Relaxed structures: In3AsSb2

Biaxial strain was applied to In3AsSb2 in the (0001) plane. Positive strain is tensile. Indices refer to the conventional cell of the ordered crystal (P3m1). On the cubic axes of the simpler crystal in which As and Sb aren't told apart, (0001) is of the type {111}. The atoms and the rest of the lattice relaxed, so that the only stress is the imposed one.

In3AsSb2 (P3m1), +0.5% biaxial strain in the (0001) plane, relaxed in PBEsol (VASP):
{"group": "P3m1", "cell": {"a": 4.535, "c": 11.022}, "sites": [["As", "1b", "1/3", "2/3", 0.0818], ["In", "1a", 0, 0, 0.0128], ["In", "1b", "1/3", "2/3", 0.3215], ["In", "1c", "2/3", "1/3", 0.6665], ["Sb", "1a", 0, 0, 0.7561], ["Sb", "1c", "2/3", "1/3", 0.4112]]}

In3AsSb2 (P3m1), +1% biaxial strain in the (0001) plane, relaxed in PBEsol (VASP):
{"group": "P3m1", "cell": {"a": 4.557, "c": 10.987}, "sites": [["As", "1b", "1/3", "2/3", 0.0814], ["In", "1a", 0, 0, 0.0132], ["In", "1b", "1/3", "2/3", 0.322], ["In", "1c", "2/3", "1/3", 0.667], ["Sb", "1a", 0, 0, 0.7556], ["Sb", "1c", "2/3", "1/3", 0.4108]]}

In3AsSb2 (P3m1), +1.5% biaxial strain in the (0001) plane, relaxed in PBEsol (VASP):
{"group": "P3m1", "cell": {"a": 4.58, "c": 10.953}, "sites": [["As", "1b", "1/3", "2/3", 0.0811], ["In", "1a", 0, 0, 0.0136], ["In", "1b", "1/3", "2/3", 0.3224], ["In", "1c", "2/3", "1/3", 0.6675], ["Sb", "1a", 0, 0, 0.755], ["Sb", "1c", "2/3", "1/3", 0.4103]]}

In3AsSb2 (P3m1), +1.5% biaxial strain in the (0001) plane, other dimensions held, relaxed in PBEsol (VASP):
{"group": "P3m1", "cell": {"a": 4.58, "c": 11.056}, "sites": [["As", "1b", "1/3", "2/3", 0.0819], ["In", "1a", 0, 0, 0.013], ["In", "1b", "1/3", "2/3", 0.322], ["In", "1c", "2/3", "1/3", 0.6669], ["Sb", "1a", 0, 0, 0.7554], ["Sb", "1c", "2/3", "1/3", 0.4108]]}
